Monoclinic YSc2Ga3N6 from first principles

YSc2Ga3N6 was modelled from YSc2Al3N6 (C2; itself made from ScN by substitution) by replacing Al by Ga.

The geometry is from PBEsol (VASP, 520 eV cutoff) under symmetry constraints. Values from the machine-learned potential PET-OMat-S follow a separate relaxation.

Computing times, on virtual CPUs of a shared server
Method | k-points | One run
PBEsol (VASP) | 6×6×5 | 5.1 min on 1 CPU
PET-OMat-S | n/a | under 1 s on 1 CPU
One run is the wall time to compute the 12-atom cell from scratch, at fixed geometry with those k-points, plus any analysis of its bands, orbitals and charges, which differs between methods.

A machine-learned potential finds that this structure, once disturbed, distorts and gains at least 18 meV per atom.

The crystal is monoclinic (C2). Its primitive cell in extended XYZ format, in Å:
12
Lattice="2.7579 -4.6451 -0.0359 2.7579 4.6451 -0.0359 -1.9064 0 5.1477" pbc="T T T"
N 2.73 1.576 3.732
N -0.085 -0.113 3.81
N 0.985 -1.471 1.281
N 2.624 -1.471 3.795
N 0.879 1.576 1.344
N 3.694 -0.113 1.266
Ga 2.758 -1.512 -0.036
Ga 1.805 -0.073 2.538
Ga 1.805 3.093 2.538
Sc 2.758 -4.62 -0.036
Sc 1.805 -3.073 2.538
Y 2.758 1.555 -0.036

Y has 6 N at 2.29 to 2.33 Å; Sc has 6 N at 2.19 to 2.26 Å; Ga has 6 N at 2.05 to 2.33 Å.

Property | Method and value
Band gap (eV) | PBEsol gives 1.35
Formation energy (eV/atom) | PBEsol gives −1.016, PET-OMat-S gives −0.897
Volume per atom (Å³) | PBEsol gives 10.94, PET-OMat-S gives 11.30
Harmonic-mean electron mass (m_e) | PBEsol gives 0.456
Harmonic-mean hole mass (m_e) | PBEsol gives 0.42

In PBEsol the gap is indirect; the valence edge is mainly N p; the conduction edge is mainly Sc d and Y d.

At 0 K, PET-OMat-S finds it unstable, with imaginary vibration at the zone centre (down to 110i cm⁻¹).